Relaxed structures from a DFT study of C on F's site in AlF3 (R-3c)

They can include metastable forms and reference structures, such as a clean host or a free molecule. Learned potentials proposed many of the starting structures, and made any amorphous part.

A periodic cell (Al16CF47, charge +2, atomic moments summing to 0.6 μB), relaxed in r2SCAN:
64
Lattice="-4.884 -8.4593 0 -9.768 0 0 -4.884 -2.8198 -8.323" pbc="T T T"
Al -7.338 -7.041 -8.288
F -11.658 -5.581 -7.477
F -13.981 -4.049 -7.416
F -11.201 -2.842 -7.408
F -14.142 -9.777 -7.33
F -11.188 -8.109 -7.311
F -16.027 -8.049 -7.254
F -6.986 -5.61 -7.254
F -6.467 -3.11 -7.333
F -9.391 -9.966 -7.22
F -8.743 -7.451 -7.242
F -13.576 -7.284 -7.213
Al -12.326 -4.052 -7.162
F -8.863 -3.837 -7.202
Al -9.788 -8.479 -6.231
Al -14.614 -8.417 -6.237
Al -7.37 -4.215 -6.213
F -15.704 -9.543 -5.236
F -10.801 -9.478 -5.165
F -8.332 -8.924 -5.195
F -13.245 -8.804 -5.171
F -10.183 -7.014 -5.201
F -5.844 -4.594 -5.234
C -12.241 -4.234 -5.244
F -7.72 -2.828 -5.154
F -15.008 -7.014 -5.134
F -8.407 -5.261 -5.144
F -10.903 -4.461 -4.951
F -12.913 -5.398 -4.88
Al -12.225 -9.859 -4.136
Al -7.244 -9.683 -4.034
Al -9.717 -5.743 -4.028
Al -4.991 -5.64 -4.036
F -4.461 -4.194 -3.153
F -11.212 -2.501 -3.219
F -11.878 -8.452 -3.071
F -6.745 -8.329 -3.092
F -8.762 -6.862 -3.09
F -11.211 -6.008 -3.092
F -6.452 -5.843 -3.095
F -6.285 -2.42 -3.097
F -8.778 -1.789 -3.121
F -3.795 -1.755 -3.125
F -13.742 -6.689 -2.971
F -9.352 -4.299 -3.031
Al -9.799 -2.813 -2.082
Al -4.881 -2.798 -2.067
Al -12.224 -7.057 -2.023
Al -7.329 -6.985 -2.042
F -10.315 -1.302 -1.187
F -10.676 -7.365 -1.127
F -5.937 -3.933 -1.124
F -8.197 -8.181 -1.042
F -5.868 -7.186 -1.041
F -12.6 -5.673 -0.967
F -7.891 -5.639 -1.027
F -10.824 -3.817 -1.029
F -3.501 -3.19 -1.011
F -8.373 -3.094 -0.99
F -5.294 -1.376 -1
F -13.189 -8.187 -0.893
Al -9.641 -8.363 -0.052
Al -5.077 -8.401 -0.064
Al -7.333 -4.275 -0.051

A periodic cell (Al16CF47, charge +2, atomic moments summing to 0.6 μB), relaxed in r2SCAN:
64
Lattice="-4.884 -8.4593 0 -9.768 0 0 -4.884 -2.8198 -8.323" pbc="T T T"
F -16.063 -8.053 -7.354
F -8.8 -7.441 -7.385
F -13.587 -7.348 -7.355
F -6.36 -3.177 -7.377
F -14.269 -9.845 -7.315
F -11.219 -8.238 -7.316
F -11.602 -5.736 -7.251
F -7.016 -5.631 -7.279
F -13.716 -3.954 -7.343
F -8.861 -3.868 -7.251
F -11.328 -3.131 -7.333
F -9.34 -9.948 -7.182
Al -12.268 -4.354 -6.5
Al -14.629 -8.395 -6.322
Al -9.795 -8.442 -6.285
Al -7.366 -4.192 -6.283
F -15.693 -9.411 -5.257
F -8.338 -8.692 -5.261
F -15.025 -6.985 -5.285
F -10.162 -6.927 -5.308
F -5.921 -4.56 -5.271
F -7.72 -2.765 -5.268
F -13.24 -8.777 -5.239
F -13.176 -5.185 -5.245
F -8.411 -5.189 -5.156
F -10.765 -9.429 -5.147
F -10.905 -4.03 -5.11
C -11.843 -3.159 -4.315
Al -12.244 -9.847 -4.199
Al -7.345 -9.635 -4.232
Al -4.922 -5.61 -4.204
Al -9.625 -5.78 -4.049
F -13.629 -6.624 -3.167
F -11.126 -6.099 -3.212
F -6.347 -6.041 -3.191
F -4.598 -4.177 -3.197
F -11.991 -3.84 -3.216
F -8.896 -1.862 -3.225
F -3.851 -1.717 -3.219
F -11.927 -8.493 -3.09
F -8.675 -6.898 -3.14
F -6.38 -2.442 -3.108
F -6.762 -8.553 -3.012
F -9.381 -4.293 -3.027
Al -12.232 -7.038 -2.102
Al -4.91 -2.784 -2.116
Al -7.264 -7.072 -2.041
Al -9.537 -2.86 -1.927
F -10.153 -1.377 -1.155
F -10.775 -7.383 -1.087
F -12.562 -5.567 -1.141
F -7.765 -5.611 -1.124
F -3.454 -3.105 -1.098
F -5.314 -1.385 -1.067
F -13.239 -8.057 -1.013
F -8.284 -8.119 -1.003
F -5.849 -7.292 -1.015
F -5.825 -3.929 -1.049
F -10.743 -3.756 -1.035
F -8.134 -3.065 -0.972
Al -9.777 -8.43 -0.035
Al -4.914 -8.426 -0.026
Al -7.225 -4.309 -0.027
Al -2.471 -4.19 -0.042

A periodic cell (Al16CF47, charge +3), relaxed in HSE06:
64
Lattice="-4.884 -8.4593 0 -9.768 0 0 -4.884 -2.8198 -8.323" pbc="T T T"
Al -7.336 -7.025 -8.297
F -11.176 -8.178 -7.363
F -11.493 -5.768 -7.433
F -14.318 -9.906 -7.311
F -16.051 -8.044 -7.265
F -7.011 -5.579 -7.29
F -6.355 -3.114 -7.319
F -9.368 -9.951 -7.22
F -13.547 -7.392 -7.205
F -8.763 -7.401 -7.193
F -8.865 -3.826 -7.184
F -13.667 -3.924 -7.141
F -12.003 -2.679 -7.061
C -12.491 -3.753 -6.668
Al -9.78 -8.499 -6.278
Al -14.672 -8.463 -6.236
Al -7.319 -4.214 -6.2
Al -11.631 -5.429 -5.777
F -15.8 -9.605 -5.269
F -10.467 -6.73 -5.295
F -5.789 -4.623 -5.31
F -10.822 -9.357 -5.166
F -13.307 -8.87 -5.179
F -8.388 -8.834 -5.137
F -15.128 -7.123 -5.112
F -13.13 -5.702 -5.08
F -8.315 -5.289 -5.107
F -7.663 -2.826 -5.148
F -10.613 -4.38 -4.901
Al -12.229 -9.837 -4.118
Al -4.945 -5.687 -4.114
Al -7.24 -9.644 -3.994
Al -9.603 -5.522 -3.902
F -4.424 -4.198 -3.256
F -6.436 -5.808 -3.16
F -11.158 -2.418 -3.15
F -11.86 -8.383 -3.114
F -6.708 -8.297 -3.086
F -8.771 -6.847 -3.148
F -6.248 -2.373 -3.119
F -3.768 -1.776 -3.141
F -13.738 -6.672 -2.959
F -11.138 -5.952 -3.037
F -8.735 -1.735 -3.042
F -9.18 -4.198 -2.889
Al -7.309 -6.924 -2.119
Al -4.873 -2.857 -2.116
Al -12.238 -7.042 -2.02
Al -9.76 -2.741 -1.992
F -5.969 -3.974 -1.205
F -8.141 -8.155 -1.096
F -5.894 -7.083 -1.06
F -7.94 -5.645 -1.074
F -13.279 -8.126 -0.957
F -10.795 -7.52 -0.978
F -10.812 -3.791 -1.017
F -3.515 -3.24 -1.043
F -5.229 -1.425 -0.977
F -10.253 -1.295 -1.019
F -12.584 -5.67 -0.949
F -8.367 -3.046 -0.864
Al -9.533 -8.434 -0.138
Al -5.079 -8.27 -0.133
Al -7.342 -4.308 -0.104

A periodic cell (Al16CF47, charge +2, net moment 1 μB), relaxed in HSE06:
64
Lattice="-4.884 -8.4593 0 -9.768 0 0 -4.884 -2.8198 -8.323" pbc="T T T"
F -11.284 -2.848 -7.57
F -14.199 -9.807 -7.364
F -11.391 -5.701 -7.38
F -11.165 -8.16 -7.314
F -16.043 -8.043 -7.303
F -8.744 -7.487 -7.267
F -7.096 -5.577 -7.289
F -6.477 -3.171 -7.344
F -9.385 -10.001 -7.164
F -13.542 -7.313 -7.183
F -13.905 -4.111 -7.106
F -9.224 -3.916 -7.123
Al -11.085 -4.226 -6.588
Al -14.648 -8.421 -6.266
Al -9.778 -8.485 -6.211
Al -7.379 -4.231 -6.183
C -13.019 -4.093 -6.033
F -15.743 -9.593 -5.284
F -13.333 -5.257 -5.33
F -10.836 -9.478 -5.181
F -8.329 -8.914 -5.174
F -13.31 -8.825 -5.171
F -15.13 -7.045 -5.173
F -10.13 -7.015 -5.202
F -5.926 -4.557 -5.213
F -7.807 -2.807 -5.23
F -8.312 -5.306 -5.104
F -10.582 -4.43 -4.995
Al -12.253 -9.86 -4.151
Al -5.036 -5.644 -4.104
Al -7.231 -9.695 -4.029
Al -9.714 -5.698 -4.022
F -11.281 -5.971 -3.214
F -4.463 -4.22 -3.203
F -11.17 -2.465 -3.178
F -6.294 -2.448 -3.166
F -3.783 -1.816 -3.183
F -11.892 -8.45 -3.101
F -6.776 -8.35 -3.063
F -8.775 -6.831 -3.055
F -13.722 -6.671 -3.138
F -6.437 -5.872 -3.087
F -8.756 -1.812 -3.094
F -9.312 -4.321 -2.933
Al -12.28 -7.017 -2.114
Al -4.896 -2.824 -2.129
Al -7.327 -6.978 -2.023
Al -9.748 -2.826 -2.025
F -10.707 -7.25 -1.239
F -5.939 -3.927 -1.158
F -12.634 -5.622 -1.061
F -5.265 -1.335 -1.114
F -8.221 -8.173 -1.006
F -13.254 -8.078 -0.968
F -5.89 -7.239 -1.01
F -7.852 -5.641 -0.992
F -10.832 -3.795 -1.007
F -3.53 -3.175 -1.041
F -10.195 -1.353 -1.034
F -8.338 -3.105 -0.913
Al -9.761 -8.276 -0.203
Al -5 -8.387 -0.03
Al -7.288 -4.262 -0.016
Al -2.488 -4.22 -0.007

A periodic cell (Al16CF47, charge +1), relaxed in HSE06:
64
Lattice="-4.884 -8.4593 0 -9.768 0 0 -4.884 -2.8198 -8.323" pbc="T T T"
Al -9.769 -11.276 -8.32
Al -14.684 -11.229 -8.245
F -11.722 -5.666 -7.351
F -16.077 -8.172 -7.347
F -11.164 -8.12 -7.336
F -13.632 -7.453 -7.275
F -8.746 -7.413 -7.3
F -6.94 -5.654 -7.295
F -13.629 -3.914 -7.317
F -8.76 -3.889 -7.292
F -6.296 -3.191 -7.267
F -14.175 -9.898 -7.234
F -9.331 -9.906 -7.229
F -11.215 -3.129 -7.145
Al -14.69 -8.537 -6.264
Al -9.768 -8.452 -6.252
Al -12.239 -4.353 -6.275
Al -7.334 -4.234 -6.253
F -13.297 -5.62 -5.403
F -15.75 -9.608 -5.239
F -10.816 -9.49 -5.22
F -8.37 -8.796 -5.164
F -15.269 -7.204 -5.231
F -10.168 -7.046 -5.213
F -8.334 -5.276 -5.2
F -10.832 -4.639 -5.168
F -5.862 -4.628 -5.201
F -7.698 -2.832 -5.191
F -13.298 -8.81 -5.147
C -12.849 -3.119 -4.766
Al -14.697 -5.861 -4.34
Al -12.214 -9.864 -4.168
Al -9.748 -5.652 -4.153
Al -7.356 -9.774 -4.063
F -3.841 -3.754 -3.856
F -13.616 -6.58 -3.155
F -6.182 -2.475 -3.172
F -11.815 -8.465 -3.098
F -6.823 -8.377 -3.11
F -8.685 -6.691 -3.147
F -11.152 -6.023 -3.092
F -6.196 -5.908 -3.089
F -9.377 -4.229 -3.119
F -11.19 -2.421 -3.068
F -8.698 -1.803 -3.096
F -3.898 -1.488 -2.868
Al -12.201 -7.039 -2.066
Al -7.311 -7.02 -2.051
Al -9.756 -2.823 -2.061
Al -4.937 -2.578 -1.928
F -5.883 -3.874 -1.159
F -13.255 -8.071 -1.059
F -12.656 -5.609 -1.086
F -7.744 -5.614 -1.071
F -3.508 -3.197 -1.111
F -8.384 -8.075 -1.027
F -10.818 -7.363 -0.965
F -5.916 -7.367 -0.989
F -10.802 -3.869 -1.042
F -8.342 -3.176 -1.015
F -10.167 -1.394 -1.045
F -5.482 -1.337 -0.888
Al -7.324 -4.254 -0.016
Al -12.212 -4.248 -0.012

A periodic cell (Al16CF47, net moment 1 μB), relaxed in HSE06:
64
Lattice="-4.884 -8.4593 0 -9.768 0 0 -4.884 -2.8198 -8.323" pbc="T T T"
Al -9.774 -2.826 -8.317
F -13.645 -4.028 -7.43
F -14.266 -9.878 -7.266
F -11.17 -8.164 -7.324
F -16.072 -8.103 -7.281
F -13.617 -7.41 -7.275
F -8.757 -7.424 -7.307
F -11.723 -5.71 -7.334
F -6.927 -5.644 -7.283
F -8.747 -3.872 -7.275
F -11.217 -3.191 -7.309
F -6.292 -3.184 -7.279
F -9.288 -9.942 -7.202
Al -12.23 -4.35 -6.33
Al -14.654 -8.456 -6.23
Al -9.759 -8.461 -6.24
Al -7.321 -4.233 -6.241
F -15.677 -9.479 -5.174
F -10.772 -9.512 -5.196
F -13.221 -8.81 -5.201
F -8.336 -8.673 -5.158
F -15.089 -7.057 -5.182
F -10.203 -7.045 -5.223
F -13.221 -5.429 -5.249
F -8.337 -5.291 -5.203
F -10.793 -4.623 -5.231
F -5.889 -4.589 -5.209
C -12.777 -2.821 -5.202
F -7.718 -2.82 -5.204
Al -12.205 -9.869 -4.164
Al -14.643 -5.642 -4.166
Al -9.77 -5.647 -4.175
Al -7.346 -9.752 -4.075
F -4.403 -4.162 -3.203
F -11.809 -8.46 -3.12
F -6.84 -8.392 -3.071
F -13.64 -6.68 -3.101
F -8.733 -6.693 -3.131
F -11.187 -6 -3.124
F -6.286 -5.938 -3.082
F -9.383 -4.226 -3.138
F -11.217 -2.454 -3.097
F -6.292 -2.46 -3.127
F -8.746 -1.772 -3.131
F -3.877 -1.614 -2.976
Al -12.204 -7.05 -2.081
Al -7.317 -7.019 -2.054
Al -9.774 -2.818 -2.089
Al -4.878 -2.803 -2.075
F -5.897 -3.927 -1.101
F -8.342 -3.182 -1.051
F -10.206 -1.382 -1.094
F -13.23 -8.095 -1.042
F -8.341 -8.1 -1.03
F -10.778 -7.41 -1.048
F -5.897 -7.354 -0.981
F -12.601 -5.641 -1.042
F -7.784 -5.641 -1.041
F -10.778 -3.872 -1.033
F -3.462 -3.187 -1.041
F -5.323 -1.441 -0.989
Al -7.318 -4.263 -0.028
Al -12.204 -4.233 -0.002
Al -9.762 -0.021 -0.008

A periodic cell (Al16CF47, charge -1, net moment 2 μB), relaxed in HSE06:
64
Lattice="-4.884 -8.4593 0 -9.768 0 0 -4.884 -2.8198 -8.323" pbc="T T T"
Al -9.777 -2.837 -8.312
F -13.672 -4.056 -7.468
F -14.258 -9.883 -7.265
F -9.34 -9.873 -7.286
F -16.08 -8.113 -7.282
F -11.178 -8.129 -7.295
F -13.637 -7.428 -7.29
F -8.76 -7.388 -7.315
F -11.783 -5.675 -7.304
F -6.903 -5.645 -7.281
F -8.72 -3.879 -7.28
F -11.191 -3.215 -7.344
F -6.29 -3.176 -7.272
Al -12.279 -4.263 -6.254
Al -14.661 -8.467 -6.22
Al -9.738 -8.455 -6.235
Al -7.305 -4.236 -6.237
F -10.748 -4.631 -5.254
F -15.632 -9.471 -5.151
F -10.764 -9.513 -5.203
F -13.198 -8.803 -5.207
F -8.333 -8.581 -5.158
F -15.103 -7.06 -5.191
F -10.218 -7.041 -5.215
F -13.218 -5.521 -5.25
F -8.315 -5.298 -5.197
F -5.88 -4.589 -5.203
C -12.839 -2.822 -5.203
F -7.712 -2.82 -5.203
Al -12.189 -9.866 -4.168
Al -7.395 -9.838 -4.15
Al -14.622 -5.647 -4.17
Al -9.777 -5.635 -4.185
F -11.785 -8.459 -3.124
F -6.898 -8.427 -3.101
F -13.643 -6.714 -3.092
F -8.753 -6.675 -3.116
F -11.195 -5.99 -3.123
F -6.294 -5.974 -3.11
F -9.374 -4.22 -3.139
F -4.456 -4.231 -3.119
F -6.289 -2.468 -3.134
F -11.189 -2.429 -3.062
F -8.719 -1.764 -3.124
F -3.904 -1.586 -2.937
Al -12.198 -7.051 -2.082
Al -7.318 -7.045 -2.078
Al -9.776 -2.806 -2.093
Al -4.863 -2.805 -2.084
F -10.767 -7.403 -1.058
F -5.898 -3.893 -1.067
F -8.347 -3.19 -1.06
F -10.204 -1.377 -1.092
F -13.212 -8.102 -1.046
F -8.346 -8.092 -1.022
F -5.898 -7.389 -1.015
F -12.599 -5.641 -1.042
F -7.734 -5.641 -1.042
F -10.766 -3.88 -1.023
F -3.444 -3.181 -1.038
F -5.32 -1.446 -0.99
Al -12.199 -4.233 -0.001
Al -7.317 -4.237 -0.004
Al -9.747 -0.019 0.001

A periodic cell (Al16CF47, charge -2, net moment 1 μB), relaxed in HSE06:
64
Lattice="-4.884 -8.4593 0 -9.768 0 0 -4.884 -2.8198 -8.323" pbc="T T T"
F -9.49 -9.472 -7.471
F -13.67 -4.469 -7.499
F -8.576 -3.825 -7.351
Al -14.077 -2.751 -7.385
F -14.233 -9.863 -7.304
F -16.134 -8.09 -7.282
F -13.71 -7.388 -7.326
F -8.818 -7.16 -7.286
F -11.699 -5.725 -7.278
F -6.853 -5.613 -7.288
F -11.041 -3.336 -7.316
F -11.313 -8.051 -7.232
F -6.077 -3.127 -7.134
Al -14.683 -8.462 -6.264
Al -9.818 -8.288 -6.233
Al -12.237 -4.343 -6.217
Al -7.223 -4.205 -6.244
C -13.032 -2.689 -5.729
F -15.673 -9.512 -5.261
F -10.805 -9.392 -5.154
F -13.235 -8.789 -5.218
F -8.389 -8.481 -5.215
F -15.081 -7.085 -5.187
F -10.296 -6.945 -5.18
F -8.348 -5.214 -5.209
F -5.852 -4.622 -5.176
F -7.681 -2.787 -5.235
F -13.163 -5.528 -5.12
F -10.794 -4.582 -5.139
Al -7.491 -9.94 -4.381
Al -12.231 -9.846 -4.157
Al -14.628 -5.703 -4.129
Al -9.793 -5.612 -4.109
F -11.282 -2.546 -3.274
F -7.002 -8.508 -3.229
F -6.352 -5.976 -3.2
F -8.796 -1.791 -3.211
F -8.759 -6.672 -3.131
F -4.457 -4.266 -3.116
F -9.401 -4.216 -3.105
F -6.338 -2.486 -3.146
F -3.95 -1.729 -3.131
F -11.901 -8.501 -3.001
F -13.696 -6.767 -2.996
F -11.227 -6.048 -3.032
Al -7.273 -7.116 -2.119
Al -9.893 -2.756 -2.118
Al -4.889 -2.826 -2.121
Al -12.287 -7.092 -1.931
F -10.339 -1.458 -1.171
F -8.387 -8.113 -1.106
F -5.937 -7.347 -1.142
F -7.774 -5.639 -1.073
F -10.831 -3.941 -1.078
F -5.909 -3.892 -1.083
F -8.363 -3.201 -1.133
F -3.451 -3.14 -1.082
F -5.282 -1.429 -1.071
F -10.789 -7.397 -0.994
F -12.677 -5.616 -0.987
F -13.165 -8.102 -0.709
Al -7.379 -4.224 -0.055
Al -2.464 -4.176 -0.001
Al -4.843 -0.024 -0.019

A periodic cell (Al16CF47, charge -3), relaxed in HSE06:
64
Lattice="-4.884 -8.4593 0 -9.768 0 0 -4.884 -2.8198 -8.323" pbc="T T T"
Al -7.354 -7.098 -8.263
Al -12.251 -7.025 -8.286
F -9.834 -9.557 -7.67
F -13.707 -4.422 -7.485
Al -14.159 -2.751 -7.541
F -8.599 -3.85 -7.371
F -14.175 -9.862 -7.288
F -16.057 -8.169 -7.293
F -13.793 -7.316 -7.34
F -11.774 -5.602 -7.251
F -11.013 -3.286 -7.312
F -11.476 -8.036 -7.198
F -8.659 -7.555 -7.155
F -6.908 -5.696 -7.23
F -6.147 -3.226 -7.235
Al -14.615 -8.452 -6.254
Al -7.257 -4.22 -6.256
Al -12.316 -4.085 -6.222
Al -9.235 -9.061 -6.103
C -13.166 -2.334 -5.904
F -7.652 -2.755 -5.277
F -15.566 -9.481 -5.185
F -13.184 -8.757 -5.203
F -15.035 -7.045 -5.21
F -10.28 -6.918 -5.175
F -8.39 -5.156 -5.217
F -5.886 -4.592 -5.182
F -10.737 -9.4 -5.107
F -13.217 -5.297 -5.11
F -10.897 -4.456 -5.114
F -8.263 -8.334 -4.876
Al -17.177 -9.933 -4.356
Al -12.183 -9.84 -4.176
Al -9.86 -5.634 -4.178
Al -14.643 -5.66 -4.14
F -6.383 -5.968 -3.262
F -11.258 -2.588 -3.304
F -8.754 -1.826 -3.225
F -6.924 -8.579 -3.106
F -13.679 -6.751 -3.061
F -8.781 -6.638 -3.1
F -9.425 -4.248 -3.117
F -6.307 -2.48 -3.138
F -3.859 -1.821 -3.062
F -11.874 -8.502 -3.009
F -11.265 -6.013 -3.027
F -4.492 -4.284 -3.047
Al -7.297 -7.082 -2.142
Al -9.862 -2.807 -2.123
Al -4.891 -2.834 -2.066
Al -12.278 -7.091 -1.978
F -5.896 -7.371 -1.29
F -10.308 -1.49 -1.196
F -8.369 -8.091 -1.087
F -7.75 -5.617 -1.093
F -10.881 -3.941 -1.069
F -8.378 -3.214 -1.116
F -5.272 -1.392 -1.079
F -10.786 -7.386 -1.001
F -12.685 -5.665 -0.994
F -5.934 -3.841 -1.039
F -3.525 -3.217 -0.937
F -13.179 -8.131 -0.812
Al -9.712 -8.452 -0.02

A periodic cell (Al16CF47, charge +3), relaxed in DD-RSH-CAM:
64
Lattice="-4.884 -8.4593 0 -9.768 0 0 -4.884 -2.8198 -8.323" pbc="T T T"
Al -7.333 -7.029 -8.287
F -11.082 -8.13 -7.426
F -11.588 -5.806 -7.403
F -6.303 -3.221 -7.353
F -14.446 -9.887 -7.349
F -7.162 -5.58 -7.287
F -9.445 -9.994 -7.212
F -15.97 -7.904 -7.242
F -13.463 -7.512 -7.173
F -8.686 -7.525 -7.165
F -13.622 -3.901 -7.155
F -8.802 -3.706 -7.175
F -11.988 -2.682 -7.076
C -12.471 -3.742 -6.692
Al -9.777 -8.541 -6.297
Al -14.666 -8.476 -6.227
Al -7.312 -4.215 -6.203
Al -11.644 -5.423 -5.773
F -15.869 -9.52 -5.286
F -10.456 -6.659 -5.321
F -5.829 -4.743 -5.339
F -10.901 -9.228 -5.19
F -13.381 -9.031 -5.178
F -8.465 -8.95 -5.111
F -14.993 -7.157 -5.068
F -13.133 -5.626 -5.066
F -8.379 -5.165 -5.092
F -7.489 -2.828 -5.147
F -10.697 -4.392 -4.84
Al -12.216 -9.839 -4.118
Al -4.926 -5.688 -4.114
Al -7.246 -9.646 -3.99
Al -9.641 -5.51 -3.912
F -4.537 -4.171 -3.282
F -8.728 -6.758 -3.176
F -6.381 -5.871 -3.162
F -11.069 -2.321 -3.167
F -12.003 -8.37 -3.132
F -6.807 -8.288 -3.099
F -6.142 -2.219 -3.124
F -3.677 -1.857 -3.088
F -11.108 -6.039 -3.037
F -8.63 -1.874 -3.021
F -13.685 -6.551 -2.924
F -9.298 -4.23 -2.849
Al -7.313 -6.91 -2.137
Al -4.865 -2.854 -2.11
Al -12.231 -7.039 -2.016
Al -9.753 -2.748 -1.987
F -6.046 -3.864 -1.231
F -8.2 -8.058 -1.114
F -5.939 -7.161 -1.074
F -7.861 -5.625 -1.101
F -10.143 -1.28 -1.057
F -10.827 -7.636 -1.024
F -10.892 -3.67 -1.015
F -3.596 -3.394 -1.033
F -13.31 -8.03 -0.942
F -12.431 -5.694 -0.908
F -5.107 -1.45 -0.94
F -8.443 -3.141 -0.825
Al -9.533 -8.416 -0.145
Al -5.085 -8.282 -0.15
Al -7.336 -4.318 -0.1

A periodic cell (Al16CF47, charge +2, net moment 1 μB), relaxed in DD-RSH-CAM:
64
Lattice="-4.884 -8.4593 0 -9.768 0 0 -4.884 -2.8198 -8.323" pbc="T T T"
F -11.293 -2.933 -7.641
F -14.33 -9.807 -7.371
F -11.439 -5.667 -7.402
F -6.449 -3.278 -7.372
F -11.075 -8.059 -7.346
F -15.963 -7.91 -7.302
F -8.655 -7.626 -7.266
F -7.251 -5.588 -7.276
F -9.506 -10.012 -7.151
F -13.462 -7.403 -7.158
F -13.871 -4.036 -7.086
F -9.269 -3.882 -7.078
Al -11.088 -4.232 -6.59
Al -14.641 -8.418 -6.264
Al -9.77 -8.486 -6.213
Al -7.37 -4.243 -6.177
C -12.999 -4.081 -6.047
F -15.809 -9.486 -5.288
F -13.366 -5.18 -5.34
F -10.911 -9.343 -5.191
F -13.383 -8.946 -5.168
F -9.992 -7.01 -5.219
F -5.955 -4.667 -5.238
F -7.673 -2.807 -5.245
F -8.405 -9.019 -5.144
F -15.007 -7.053 -5.147
F -8.331 -5.206 -5.055
F -10.622 -4.527 -5.019
Al -12.249 -9.859 -4.157
Al -5.027 -5.647 -4.101
Al -7.243 -9.689 -4.025
Al -9.711 -5.695 -4.025
F -11.231 -6.081 -3.239
F -4.573 -4.202 -3.221
F -11.084 -2.362 -3.198
F -6.205 -2.319 -3.186
F -12.038 -8.452 -3.102
F -13.672 -6.561 -3.117
F -6.383 -5.96 -3.082
F -8.668 -1.943 -3.091
F -3.701 -1.898 -3.138
F -6.893 -8.351 -3.049
F -8.744 -6.739 -3.03
F -9.435 -4.328 -2.918
Al -12.273 -7.013 -2.118
Al -4.889 -2.819 -2.132
Al -7.334 -6.975 -2.011
Al -9.745 -2.826 -2.024
F -10.738 -7.365 -1.279
F -6.01 -3.827 -1.193
F -12.482 -5.619 -1.066
F -5.154 -1.351 -1.104
F -10.069 -1.332 -1.057
F -8.267 -8.083 -0.976
F -5.938 -7.325 -1.014
F -7.751 -5.628 -0.987
F -10.905 -3.656 -1.004
F -3.603 -3.304 -1.033
F -13.296 -7.968 -0.95
F -8.403 -3.194 -0.89
Al -9.781 -8.291 -0.2
Al -5.005 -8.39 -0.03
Al -7.275 -4.248 -0.015
Al -2.482 -4.221 -0.006

A periodic cell (Al16CF47, charge +1), relaxed in DD-RSH-CAM:
64
Lattice="-4.884 -8.4593 0 -9.768 0 0 -4.884 -2.8198 -8.323" pbc="T T T"
Al -14.682 -11.226 -8.248
F -11.816 -5.652 -7.383
F -14.28 -9.877 -7.261
F -16.001 -8.058 -7.345
F -11.098 -8.013 -7.337
F -8.674 -7.534 -7.29
F -7.063 -5.659 -7.278
F -13.556 -3.813 -7.349
F -8.685 -3.766 -7.294
F -6.227 -3.312 -7.27
F -9.466 -9.908 -7.229
F -13.555 -7.53 -7.231
F -11.14 -3.216 -7.129
Al -14.688 -8.54 -6.257
Al -12.241 -4.355 -6.295
Al -9.769 -8.455 -6.246
Al -7.33 -4.232 -6.25
F -13.366 -5.557 -5.46
F -15.813 -9.537 -5.263
F -10.889 -9.367 -5.212
F -15.165 -7.232 -5.194
F -10.035 -7.039 -5.221
F -8.411 -5.15 -5.205
F -10.915 -4.757 -5.162
F -5.929 -4.725 -5.188
F -7.563 -2.826 -5.195
F -13.363 -8.934 -5.136
F -8.445 -8.909 -5.144
C -12.836 -3.12 -4.775
Al -14.683 -5.862 -4.342
Al -9.754 -5.647 -4.157
Al -7.326 -1.41 -4.159
Al -7.349 -9.776 -4.056
F -3.864 -3.731 -3.93
F -8.615 -6.564 -3.157
F -13.537 -6.46 -3.18
F -6.119 -2.374 -3.165
F -11.943 -8.471 -3.09
F -6.926 -8.354 -3.135
F -11.077 -6.152 -3.091
F -6.133 -5.991 -3.078
F -9.521 -4.23 -3.115
F -11.12 -2.303 -3.066
F -8.618 -1.928 -3.084
F -3.819 -1.575 -2.819
Al -12.204 -7.037 -2.07
Al -7.316 -7.018 -2.058
Al -9.759 -2.821 -2.059
Al -4.928 -2.58 -1.911
F -5.959 -3.788 -1.167
F -8.46 -7.994 -1.066
F -13.339 -7.943 -1.076
F -12.517 -5.604 -1.087
F -3.58 -3.296 -1.084
F -10.041 -1.389 -1.054
F -10.894 -7.473 -0.955
F -5.997 -7.482 -0.988
F -7.636 -5.631 -1.047
F -10.874 -3.744 -1.035
F -8.422 -3.299 -1.004
F -5.375 -1.356 -0.852
Al -4.887 -8.456 -0.003
Al -7.328 -4.258 -0.009
Al -12.211 -4.244 -0.004

A periodic cell (Al16CF47, net moment 1 μB), relaxed in DD-RSH-CAM:
64
Lattice="-4.884 -8.4593 0 -9.768 0 0 -4.884 -2.8198 -8.323" pbc="T T T"
F -13.578 -3.928 -7.441
F -14.398 -9.875 -7.273
F -11.111 -8.069 -7.33
F -16.005 -7.987 -7.279
F -13.556 -7.517 -7.267
F -8.688 -7.534 -7.303
F -11.839 -5.716 -7.336
F -7.06 -5.643 -7.281
F -8.678 -3.754 -7.277
F -11.143 -3.314 -7.324
F -6.231 -3.295 -7.284
F -9.414 -9.933 -7.211
Al -12.226 -4.35 -6.34
Al -14.656 -8.459 -6.229
Al -9.759 -8.461 -6.241
Al -7.319 -4.231 -6.242
F -13.281 -5.334 -5.264
F -15.741 -9.37 -5.175
F -10.836 -9.401 -5.196
F -13.287 -8.929 -5.203
F -14.965 -7.067 -5.17
F -10.08 -7.034 -5.236
F -8.403 -5.172 -5.201
F -10.857 -4.733 -5.23
F -5.953 -4.699 -5.208
C -12.674 -2.821 -5.203
F -7.584 -2.82 -5.204
F -8.397 -8.768 -5.141
Al -14.642 -5.641 -4.164
Al -9.772 -5.644 -4.176
Al -7.319 -1.412 -4.163
Al -7.343 -9.752 -4.065
F -4.529 -4.171 -3.194
F -11.943 -8.461 -3.122
F -6.955 -8.387 -3.069
F -13.572 -6.57 -3.103
F -8.671 -6.586 -3.139
F -11.12 -6.117 -3.127
F -6.227 -6.034 -3.075
F -9.515 -4.229 -3.131
F -11.143 -2.33 -3.082
F -6.23 -2.349 -3.123
F -8.678 -1.89 -3.13
F -3.811 -1.715 -2.965
Al -12.204 -7.05 -2.082
Al -7.32 -7.014 -2.056
Al -9.771 -2.815 -2.083
Al -4.878 -2.81 -2.075
F -10.842 -7.525 -1.054
F -5.966 -3.829 -1.103
F -10.079 -1.375 -1.097
F -13.295 -7.978 -1.041
F -8.409 -8 -1.044
F -5.967 -7.453 -0.978
F -12.461 -5.64 -1.042
F -7.671 -5.641 -1.042
F -10.842 -3.756 -1.028
F -8.409 -3.282 -1.037
F -3.527 -3.303 -1.041
F -5.195 -1.447 -0.987
Al -7.32 -4.269 -0.026
Al -12.204 -4.232 0
Al -9.762 -0.013 -0.008
Al -4.887 -0.008 0.001
